Tetragonal InGaAlTe4 from first principles

InGaAlTe4 was built from In2AlTe4 (I-42m) by replacing 50% of the In by Ga in an ordered pattern.

Our DFT code relaxed the cell in PBEsol, with our DFT code's soft PAW datasets, plane waves to 420 eV, Gaussian smearing of 0.1 eV. A copy was also relaxed with the machine-learned potential PET-OMAD-S, r2SCAN (GPAW) and r2SCAN-L (VASP).

Computing times, on virtual CPUs of a shared AMD EPYC server
Method | k-points | One run
PBEsol (our DFT code) | 7×7×7 | 87 s on 1 CPU
r2SCAN (GPAW) | 7×7×7 | not given
r2SCAN-L (VASP) | 7×7×7 | not given
HSE06 (our DFT code) | 6×6×6 | 52 s on 8 CPUs
HISS+SOC (our DFT code) | 6×6×6 | 4.1 min on 16 CPUs
PET-OMAD-S | n/a | under 1 s on 1 CPU
One run is the wall time to compute the 7-atom cell from scratch, at fixed geometry with those k-points, plus any analysis of its bands, orbitals and charges, which differs between methods.

A machine-learned potential finds that this structure, once disturbed, distorts and gains at least 6 meV per atom. r2SCAN-L is an orbital-free form of r2SCAN, which takes the density's Laplacian in place of the kinetic energy density. The density of states is a broadened average over interpolated bands, and can be 20% or more from the value at the Fermi level itself.

The crystal is tetragonal (I-4). Its primitive cell in POSCAR format:
InGaAlTe4
1.0
-3.3766 3.3766 4.9544
3.3766 -3.3766 4.9544
3.3766 3.3766 -4.9544
Al Ga In Te
1 1 1 4
Direct
0 0 0
0.25 0.75 0.5
0.75 0.25 0.5
0.8676 0.3754 0.0412
0.6246 0.6657 0.4922
0.3343 0.8264 0.9588
0.1736 0.1324 0.5078

Formation energy (eV/atom): PBEsol gives −0.256, PET-OMAD-S gives −0.251, r2SCAN gives −0.406
Volume per atom (Å³): PBEsol gives 32.28, PET-OMAD-S gives 32.63, r2SCAN gives 34.57, r2SCAN-L gives 34.64
Density of states within 0.4 eV of E_F (states/eV per atom): PBEsol gives 0.26, r2SCAN gives 0.27, r2SCAN-L gives 0.28

It has no band gap in PBEsol, and the states at the Fermi level are mainly Te p and In s. It has none in HSE06 or HISS+SOC either. Local-orbital AM05 in the program SIESTA has no result, as it relaxes the crystal to another structure.

At 0 K, PBEsol finds almost no stiffness against one strain.